Crystal record: CaAg2GeO4 (I222)

This crystal was built from SrAg2GeO4 (I222) by replacing Sr by Ca.

We optimised the atoms and lattice with plane-wave r2SCAN in VASP, keeping the symmetry. For comparison we relaxed it with PBEsol (VASP) and the machine-learned potential SevenNet-0.

Computing times, on virtual CPUs of a shared Intel Xeon server
Method | k-points | One run
r2SCAN (VASP) | 9×9×9 | 4.7 min on 2 CPUs
PBEsol (VASP) | 9×9×9 | 2.4 min on 1 CPU
HSE06 (VASP) | 8×8×8 | 70 min on 16 CPUs
SevenNet-0 | n/a | under 1 s on 1 CPU
One run is the wall time to compute the 8-atom cell from scratch, at fixed geometry with those k-points, plus any analysis of its bands, orbitals and charges, which differs between methods. HSE06 (VASP) takes its exact exchange from every second k-point along each axis.

To within 0.02 Å, the relaxed crystal has the higher symmetry I-42m. A machine-learned potential finds that this structure, once disturbed, distorts and gains at least 22 meV per atom. In a test of crystals so near a higher symmetry, about one in twenty had stopped over 1 meV per atom short of its minimum. Optical values are for the mean permittivity over polarisations, from direct transitions, broadened by 0.1 eV or more, and lack excitons, local fields and phonons. They have a k-mesh of their own (14×14×14), which can leave them a few per cent off. In tests on transparent crystals, the index at 589 nm was typically 11% too high in PBEsol and 6% too high in r2SCAN. In tests on known crystals, the index and extinction at 193 nm were typically 0.1 off, and at times 0.6. The density of states is a broadened average over interpolated bands, and can be 20% or more from the value at the Fermi level itself.

Property | Method and value
Formation energy (eV/atom) | r2SCAN gives −1.547, PBEsol gives −1.426, SevenNet-0 gives −1.411
Volume per atom (Å³) | r2SCAN gives 14.14, PBEsol gives 13.83, SevenNet-0 gives 14.59
Reflectance at 589 nm (%) | r2SCAN gives 14.8, PBEsol gives 17.3
Refractive index at 589 nm | r2SCAN gives 2.25, PBEsol gives 2.40
Extinction coefficient at 193 nm | r2SCAN gives 0.78, PBEsol gives 0.79
Density of states at E_F (states/eV per atom) | r2SCAN gives 0.04, PBEsol gives 0.08

It has no band gap in r2SCAN, and the states at the Fermi level are mainly Ag d and O p.

At 0 K, SevenNet-0 finds almost no stiffness against one strain.

data_CaAg2GeO4
_symmetry_space_group_name_H-M 'I222'
_symmetry_Int_Tables_number 23
_cell_length_a 6.069
_cell_length_b 6.105
_cell_length_c 6.107
_cell_angle_alpha 90
_cell_angle_beta 90
_cell_angle_gamma 90
loop_
_atom_site_label
_atom_site_fract_x
_atom_site_fract_y
_atom_site_fract_z
O1 0.1811 0.1612 0.3389
Ge1 0 0 0.5
Ca1 0 0.5 0
Ag1 0.2502 0 0